Crystal record: Mg2Mn2B (Cmcm)

The starting structure is that of Ir2Zn2B (Cmcm), with Ir replaced by Mn, and Zn replaced by Mg.

VASP relaxed the atoms and the lattice in PBE, with PBE PAW potentials (B, Mg, Mn_pv), a 520 eV cutoff, Gaussian smearing of 0.1 eV and 9×3×9 k-points along the computed cell's own vectors. The spins are collinear and spin–orbit coupling is left out, so no moment has an orbital part. An atom's moment is the part within a sphere round it, so the atoms' moments needn't add up to the cell's. In a test, such moments on V to Ni lay typically 0.2 to 0.4 μB from measured ordered moments. In a test, a search of spin orders like the one below ended with antiparallel spins for three in four known antiferromagnets, and with parallel ones for seven in eight ferromagnets.

Computing times, on virtual CPUs of a shared Intel Xeon server
Method | k-points | Work | Runs | Total CPU time
PBE (VASP) | 9×3×9 | 1 cell of 30 atoms, relaxed | 5 | 30 h
A total includes any relaxation, mostly from another method's geometry, and further runs for band edges, spin states, other properties or references, whose cells and meshes can differ.

The PBE formation energy is against the pure elements, each relaxed by the same method, and has no fitted corrections. In a test on known compounds, such values lay typically 0.05 eV per atom from measured enthalpies, and over 0.18 in one case of ten.

The crystal is orthorhombic, Cmcm (No. 63), with a = 2.910 Å, b = 27.920 Å, c = 10.223 Å. These and the sites are of the conventional cell, and the computed one has 30 atoms.

Element | Site | Position | Spin moment in PBE (μB)
B | 8f | 0, 0.1364, 0.1069 | −0.14
B | 4c | 0, 0.0420, 1/4 | −0.16
Mg | 8f | 0, 0.0903, 0.6087 | −0.02
Mg | 8f | 0, 0.2320, 0.1127 | −0.02
Mg | 4a | 0, 0, 0 | −0.03
Mg | 4c | 0, 0.1831, 3/4 | −0.02
Mn | 8f | 0, 0.3360, 0.0098 | 2.12
Mn | 4c | 0, 0.4890, 1/4 | 2.78
Mn | 4c | 0, 0.6593, 1/4 | 1.75
Mn | 8f | 0, 0.5796, 0.1297 | 1.93

Net spin moment of the 30-atom cell: PBE gives 24.51 μB
Formation energy: PBE gives 0.061 eV/atom
Volume: PBE gives 13.84 Å³ per atom

In PBE the state given has parallel spins, and no gap or one of under 0.1 eV. Its spins started with sizes of 4 μB on Mn. The crystal was first relaxed from a start with parallel spins, and two other patterns of signs were then tried at that geometry. The first state is the one given. The nearest other had antiparallel spins that cancel, and lay 26 meV per atom of Mn above it. An order that wasn't tried may lie lower. The relaxation kept the symmetry of the atoms and their starting spins. Any distortions of under 0.02 Å were then averaged out.

As the formation energy is positive, the crystal is unstable against its elements in this method.